Relaxed structures: FeCo2Ge

The amount of Ni in FeCo2Ge was varied, by putting it in place of one Fe atom in cells of 32 and 16 atoms. In each cell the atoms and the lattice relaxed.

FeCo2Ge (Fm-3m), spin-polarized, relaxed in rMS-RPBEl (VASP):
{"group": "Fm-3m", "cell": {"a": 5.712}, "sites": [["Co", "8c", 0.25, 0.25, 0.25], ["Fe", "4a", 0, 0, 0], ["Ge", "4b", 0, 0, 0.5]]}

Ni substituting for Fe in FeCo2Ge (Fm-3m), 12.5% Ni, spin-polarized, relaxed in r2SCAN (our DFT code):
{"group": "Fm-3m", "cell": {"a": 11.391}, "sites": [["Co", "32f", 0.1249, 0.1249, 0.1249], ["Co", "32f", 0.125, 0.125, 0.375], ["Fe", "4b", 0, 0, 0.5], ["Fe", "24d", 0, 0.25, 0.25], ["Ge", "8c", 0.25, 0.25, 0.25], ["Ge", "24e", 0, 0, 0.2493], ["Ni", "4a", 0, 0, 0]]}

Ni substituting for Fe in FeCo2Ge (Fm-3m), 12.5% Ni, spin-polarized, relaxed in PBEsol (our DFT code):
{"group": "Fm-3m", "cell": {"a": 11.283}, "sites": [["Co", "32f", 0.124, 0.124, 0.376], ["Co", "32f", 0.1278, 0.1278, 0.1278], ["Fe", "4b", 0, 0, 0.5], ["Fe", "24d", 0, 0.25, 0.25], ["Ge", "8c", 0.25, 0.25, 0.25], ["Ge", "24e", 0, 0, 0.2447], ["Ni", "4a", 0, 0, 0]]}

Ni substituting for Fe in FeCo2Ge (Fm-3m), 25% Ni, spin-polarized, relaxed in r2SCAN (our DFT code):
{"group": "Pm-3m", "cell": {"a": 5.69}, "sites": [["Co", "8g", 0.2493, 0.2493, 0.2493], ["Fe", "3c", 0, 0.5, 0.5], ["Ge", "1b", 0.5, 0.5, 0.5], ["Ge", "3d", 0, 0, 0.5], ["Ni", "1a", 0, 0, 0]]}

Ni substituting for Fe in FeCo2Ge (Fm-3m), 25% Ni, spin-polarized, relaxed in PBEsol (our DFT code):
{"group": "Pm-3m", "cell": {"a": 5.631}, "sites": [["Co", "8g", 0.2518, 0.2518, 0.2518], ["Fe", "3c", 0, 0.5, 0.5], ["Ge", "1b", 0.5, 0.5, 0.5], ["Ge", "3d", 0, 0, 0.5], ["Ni", "1a", 0, 0, 0]]}

Ni substituting for Fe in FeCo2Ge (Fm-3m), 25% Ni, spin-polarized, relaxed in rMS-RPBEl (VASP):
{"group": "Pm-3m", "cell": {"a": 5.689}, "sites": [["Co", "8g", 0.2505, 0.2505, 0.2505], ["Fe", "3c", 0, 0.5, 0.5], ["Ge", "1b", 0.5, 0.5, 0.5], ["Ge", "3d", 0, 0, 0.5], ["Ni", "1a", 0, 0, 0]]}

Ni substituting for Fe in FeCo2Ge (Fm-3m), 25% Ni, spin-polarized, relaxed in HSE06 (our DFT code):
{"group": "Pm-3m", "cell": {"a": 5.711}, "sites": [["Co", "8g", 0.249, 0.249, 0.249], ["Fe", "3c", 0, 0.5, 0.5], ["Ge", "1b", 0.5, 0.5, 0.5], ["Ge", "3d", 0, 0, 0.5], ["Ni", "1a", 0, 0, 0]]}
